Crystal record: MgSnTe3 (R3m)

This crystal was modelled from ZnSnTe3 (R3m; itself made from Sb2Te3 by substitution) by replacing Zn by Mg.

Structure relaxed by rev-vdW-DF2 in the program Quantum ESPRESSO.

Computing times, on virtual CPUs of a shared server
Method | k-points | One run
rev-vdW-DF2 (Quantum ESPRESSO) | 10×10×10 | 4.1 min on 8 CPUs
One run is the wall time to compute the 5-atom cell from scratch, at fixed geometry with those k-points, plus any analysis of its bands, orbitals and charges, which differs between methods.

A machine-learned potential finds that this structure, once disturbed, distorts and gains at least 25 meV per atom. The density of states is a broadened average over interpolated bands, and can be 20% or more from the value at the Fermi level itself.

data_MgSnTe3
_symmetry_space_group_name_H-M 'R3m'
_symmetry_Int_Tables_number 160
_cell_length_a 4.313
_cell_length_b 4.313
_cell_length_c 27.807
_cell_angle_alpha 90
_cell_angle_beta 90
_cell_angle_gamma 120
loop_
_atom_site_label
_atom_site_fract_x
_atom_site_fract_y
_atom_site_fract_z
Mg1 0 0 0.5971
Sn1 0 0 0.4001
Te1 0 0 0.7929
Te2 0 0 0.2145
Te3 0 0 0.9953

Formation energy (eV/atom): rev-vdW-DF2 gives −0.366
Volume per atom (Å³): rev-vdW-DF2 gives 29.87
Density of states at E_F (states/eV per atom): rev-vdW-DF2 gives 0.51

It has no band gap in rev-vdW-DF2, and the states at the Fermi level are mainly Te p.